Relaxed structures: VAsCl

Biaxial strain was applied to VAsCl in the (0001) plane. Positive strain is tensile. The atoms and the rest of the lattice relaxed, so that the only stress is the imposed one.

VAsCl (P3m1), +1% biaxial strain in the (0001) plane, spin-polarized, relaxed in PBE+D3(BJ) (VASP):
{"group": "P3m1", "cell": {"a": 3.213, "c": 17.697}, "sites": [["As", "1b", "1/3", "2/3", 0.4253], ["As", "1b", "1/3", "2/3", 0.7708], ["As", "1c", "2/3", "1/3", 0.8957], ["Cl", "1b", "1/3", "2/3", 0.0746], ["Cl", "1c", "2/3", "1/3", 0.2447], ["Cl", "1c", "2/3", "1/3", 0.5926], ["V", "1a", 0, 0, 0.3299], ["V", "1a", 0, 0, 0.6782], ["V", "1a", 0, 0, 0.9883]]}

VAsCl (P3m1), +2% biaxial strain in the (0001) plane, spin-polarized, relaxed in PBE+D3(BJ) (VASP):
{"group": "P3m1", "cell": {"a": 3.245, "c": 17.591}, "sites": [["As", "1b", "1/3", "2/3", 0.4254], ["As", "1b", "1/3", "2/3", 0.7703], ["As", "1c", "2/3", "1/3", 0.8958], ["Cl", "1b", "1/3", "2/3", 0.0744], ["Cl", "1c", "2/3", "1/3", 0.2453], ["Cl", "1c", "2/3", "1/3", 0.5923], ["V", "1a", 0, 0, 0.3306], ["V", "1a", 0, 0, 0.6778], ["V", "1a", 0, 0, 0.9883]]}

VAsCl (P3m1), +3% biaxial strain in the (0001) plane, spin-polarized, relaxed in PBE+D3(BJ) (VASP):
{"group": "P3m1", "cell": {"a": 3.276, "c": 17.48}, "sites": [["As", "1b", "1/3", "2/3", 0.4254], ["As", "1b", "1/3", "2/3", 0.7699], ["As", "1c", "2/3", "1/3", 0.8959], ["Cl", "1b", "1/3", "2/3", 0.0744], ["Cl", "1c", "2/3", "1/3", 0.2455], ["Cl", "1c", "2/3", "1/3", 0.5921], ["V", "1a", 0, 0, 0.3309], ["V", "1a", 0, 0, 0.6777], ["V", "1a", 0, 0, 0.9883]]}

VAsCl (P3m1), +3% biaxial strain in the (0001) plane, other dimensions held, spin-polarized, relaxed in PBE+D3(BJ) (VASP):
{"group": "P3m1", "cell": {"a": 3.276, "c": 17.822}, "sites": [["As", "1b", "1/3", "2/3", 0.4246], ["As", "1b", "1/3", "2/3", 0.7701], ["As", "1c", "2/3", "1/3", 0.8951], ["Cl", "1b", "1/3", "2/3", 0.0707], ["Cl", "1c", "2/3", "1/3", 0.2475], ["Cl", "1c", "2/3", "1/3", 0.5951], ["V", "1a", 0, 0, 0.3316], ["V", "1a", 0, 0, 0.6793], ["V", "1a", 0, 0, 0.9858]]}
